Computed properties of Pd3Co5Si8 (Cm)

This crystal was built from Pt3Ni5Si8 (Cm; itself made from NiSi by substitution) by replacing Ni by Co, then replacing Pt by Pd.

The DFT code relaxed the cell in PBE, with the DFT code's soft PAW datasets, plane waves to 420 eV, Gaussian smearing of 0.1 eV. That geometry also served for r2SCAN. A copy was also relaxed with the machine-learned potential MACE-MPA-0.

Computing times, on virtual CPUs of a shared Intel Xeon (Granite Rapids) server
Method | k-points | One run
PBE | 5×5×6 | 2 min on 4 CPUs
r2SCAN | 5×5×6 | 5 min on 1 CPU
MACE-MPA-0 | n/a | under 1 s on 1 CPU
One run is the wall time to compute the 16-atom cell from scratch, at fixed geometry with those k-points, plus any analysis of its bands, orbitals and charges, which differs between methods.

The density of states is a broadened average over interpolated bands, and can be 20% or more from the value at the Fermi level itself. The properties listed below are for a state with no moment on Co.

The crystal is monoclinic (Cm). Its primitive cell in extended XYZ format, in Å:
16
Lattice="5.9648 3.2775 0.0334 5.9648 -3.2775 0.0334 -0.0311 0 -5.3142" pbc="T T T"
Si 6.96 -1.547 -4.198
Si 7.747 0 -0.958
Si 4.933 -1.613 -1.737
Si 10.056 0 -3.443
Si 6.96 1.547 -4.198
Si 1.988 0 -1.227
Si 4.933 1.613 -1.737
Si 3.995 0 -3.501
Co 6.211 0 -2.631
Co 8.597 -1.506 -2.579
Co 5.639 0 -5.281
Co 0.324 0 -2.714
Co 8.597 1.506 -2.579
Pd 3.274 1.612 -5.27
Pd 11.668 0 0.029
Pd 3.274 -1.612 -5.27

Method | Formation energy (eV/atom) | Volume per atom (Å³) | Bulk modulus (GPa) | Density of states within 0.4 eV of E_F (states/eV per atom)
PBE | −0.526 | 12.99 | n/a | 0.34
MACE-MPA-0 | −0.531 | 12.80 | 171 | n/a
r2SCAN | n/a | n/a | n/a | 0.28

It has no band gap in PBE.

At 0 K, MACE-MPA-0 finds no imaginary vibration in a supercell of 32 atoms.